Computed properties of SnGe3P4 (R-3m)

SnGe3P4 was derived from SiP (R-3m) by replacing Si by Ge, then replacing 25% of the Ge by Sn in an ordered pattern, then rearranging the Sn and Ge atoms into a pattern of space group R-3m.

Method
The geometry is from r2SCAN+D3(BJ) (VASP, 500 eV cutoff) under symmetry constraints. Single-point runs followed with the hybrid HSE06+D3(BJ) (VASP).

Computing times, on virtual CPUs of a shared Intel Xeon server
Method | k-points | One run
r2SCAN+D3(BJ) (VASP) | 4×4×4 | not given
r2SCAN+D3(BJ) (GPAW) | 4×4×4 | 4.1 min on 8 CPUs
HSE12s (VASP) | 2×2×2 | not given
HSE06+D3(BJ) (VASP) | 2×2×2 | not given
One run is the wall time to compute the 16-atom cell from scratch, at fixed geometry with those k-points, plus any analysis of its bands, orbitals and charges, which differs between methods.

The formation energy's elemental references include orthorhombic P.

Structure
The crystal is trigonal (R-3m). Its primitive cell in extended XYZ format, in Å:
16
Lattice="3.701 6.4132 -0.0154 3.7034 -6.4118 0 -0.0152 -4.2842 -7.7118" pbc="T T T"
Sn 3.693 2.133 -6.372
Sn 3.705 -6.411 -1.379
Ge 5.531 -1.081 -6.5
Ge 1.856 -1.081 -6.492
Ge 3.694 -4.264 -6.492
Ge 1.867 -3.197 -1.251
Ge 5.543 -3.196 -1.259
Ge 3.704 -0.013 -1.259
P 3.702 2.138 -2.262
P 5.433 -1.138 -2.377
P 1.972 -1.138 -2.37
P 3.703 -4.135 -2.37
P 3.697 -6.416 -5.489
P 1.966 -3.14 -5.374
P 5.427 -3.139 -5.381
P 3.696 -0.142 -5.381

Properties
Band gap (eV): r2SCAN+D3(BJ) gives 0.00, HSE06+D3(BJ) gives 0.18
Formation energy (eV/atom): r2SCAN+D3(BJ) gives 0.042
Volume per atom (Å³): r2SCAN+D3(BJ) gives 22.90

It has no band gap in r2SCAN+D3(BJ).

Stability
At 0 K, the machine-learned potential PET-OMAD-S+D3(BJ) finds no imaginary vibration at the zone centre. In r2SCAN+D3(BJ) another ordering, of space group C2/m, lies 6 meV/atom lower.